Hexagonal AgTaCu2 from first principles

This crystal was modelled from TiTaCu2 (P-6m2; itself made from Ti by substitution) by replacing Ti by Ag.

We optimised the atoms and lattice with plane-wave r2SCAN in our DFT code, keeping the symmetry. For comparison we relaxed it with the hybrid HSE06 (our DFT code).

Computing times, on virtual CPUs of a shared AMD EPYC server
Method | k-points | One run
r2SCAN (our DFT code) | 17×17×5 | 46 s on 1 CPU
TM (VASP) | 17×17×5 | not given
r2SCAN+SOC (our DFT code) | 17×17×5 | 1.9 min on 1 CPU
HSE06 (our DFT code) | 14×14×4 | 43 s on 6 CPUs
One run is the wall time to compute the 4-atom cell from scratch, at fixed geometry with those k-points, plus any analysis of its bands, orbitals and charges, which differs between methods.

The plasma energy is the unscreened one, from the bands' slopes on the Fermi surface, which was sampled on a fine grid of its own, and not on the k-mesh. It is not the plasmon's energy, which is shifted by transitions between bands. Among metals that have been measured, Drude fits to optical data mostly come within 10% of such values for simple and noble metals. They are up to about 40% lower for transition metals and their compounds, and lower still for strongly correlated ones. The mean over directions is a root mean square. Spin-orbit coupling can matter with Ta: in tests on metals with 5d elements, it lowered the plasma energy by 5% typically and 17% at most. The product ρλ of resistivity and mean free path follows from the Fermi surface alone, which was sampled on a fine grid of its own, and not on the k-mesh. It assumes one mean free path λ for all electrons, and gives neither ρ nor λ by itself. The smaller it is, the less resistivity a thin film's or wire's surfaces add. As a guide to real films it is rough: among metals that have been measured, fits to resistivity against thickness match it for some, and are larger for most, at times tenfold. The mean over directions is a harmonic one, and can be far from the value in any one direction: here the values in the basal plane and along c differ by a factor of up to 2.0. Spin-orbit coupling can matter with Ta: in tests on W and Pt, it raised ρλ by 10 to 25%. HSE06 tends to make a metal's bands too wide and its moments too large, so a GGA is often nearer to measurement.

The crystal is hexagonal (P-6m2). Its primitive cell in POSCAR format:
AgTaCu2
1.0
2.7874 0 0
-1.3937 2.4139 0
0 0 8.9043
Ag Cu Ta
1 2 1
Direct
0 0 0
0.3333 0.6667 0.2503
0.3333 0.6667 0.7497
0 0 0.5

At 0 K, PBEsol in our DFT code finds no imaginary vibration in a supercell of 200 atoms. In r2SCAN it is unstable against its elements.

Formation energy (eV/atom): r2SCAN gives 0.214, HSE06 gives 0.210
Volume per atom (Å³): r2SCAN gives 14.98, HSE06 gives 15.36
Drude plasma energy (mean over directions), in eV: r2SCAN gives 5.97
Resistivity times mean free path, ρλ (mean over directions), in 10⁻¹⁶ Ω m²: r2SCAN gives 9.53

It has no band gap in r2SCAN. It has none in HSE06 either.